LaPtAgSn (R3m)

LaPtAgSn was modelled from LaPtPdSn (R3m) by replacing Pd by Ag.

Method
We optimised the atoms and lattice with plane-wave r2SCAN in our DFT code, keeping the symmetry. For comparison we relaxed it with PBEsol (our DFT code).

Computing times, on virtual CPUs of a shared AMD EPYC server
Method | k-points | One run
r2SCAN (our DFT code) | 10×10×10 | 75 s on 1 CPU
PBEsol (our DFT code) | 10×10×10 | 43 s on 1 CPU
LAK (VASP) | 10×10×10 | not given
TM (VASP) | 10×10×10 | not given
HSE06 (our DFT code) | 8×8×8 | 53 s on 6 CPUs
HSE12s (our DFT code) | 8×8×8 | 66 s on 6 CPUs
One run is the wall time to compute the 4-atom cell from scratch, at fixed geometry with those k-points, plus any analysis of its bands, orbitals and charges, which differs between methods.

The plasma energy is the unscreened one, from the bands' slopes on the Fermi surface, which was sampled on a fine grid of its own, and not on the k-mesh. It is not the plasmon's energy, which is shifted by transitions between bands. Among metals that have been measured, Drude fits to optical data mostly come within 10% of such values for simple and noble metals. They are up to about 40% lower for transition metals and their compounds, and lower still for strongly correlated ones. The mean over directions is a root mean square, and can be far from the value in any one direction: here the values in the basal plane and along c differ by a factor of up to 1.7. Spin-orbit coupling can matter with Pt: in tests on metals with 5d elements, it lowered the plasma energy by 5% typically and 17% at most. The resistivity is only the part that phonons cause in a perfect, ordered crystal, by the Boltzmann equation with harmonic phonons and no thermal expansion. In tests, half of 74 compounds measured 1.1 to 2 times r2SCAN's value, or 1.2 to 2.1 times PBEsol's, in part from their defects. A quarter measured more, carbides often several times as much, and a few about a third less than was computed. Spin-orbit coupling is left out, and can matter with Pt: in tests with Ta, W, Re, Ir and Pt, leaving it out put the resistivity 4 to 36% low. The mean over directions is the inverse of the mean conductivity, and is near a polycrystal's value.

Structure
The crystal is trigonal (R3m). Its primitive cell in extended XYZ format, in Å:
4
Lattice="2.398 1.3845 4.6995 -2.398 1.3845 4.6995 0 -2.769 4.6995" pbc="T T T"
Ag 0 0 10.882
Sn 0 0 7.569
La 0 0 14.054
Pt 0 0 2.785

Properties
Method | Formation energy (eV/atom) | Volume per atom (Å³) | Resistivity from phonons at 300 K (mean over directions), in μΩ cm | Drude plasma energy (mean over directions), in eV
r2SCAN | −0.725 | 23.40 | 70.6 | 2.92
PBEsol | −0.670 | 22.64 | 62.8 | 3.05

It has no band gap in r2SCAN. It has none in HSE06 or HSE12s either.

Stability
At 0 K, r2SCAN finds no imaginary vibration in a supercell of 256 atoms, though the machine-learned potential MACE-MPA-0 finds a vibration that is very soft or unstable.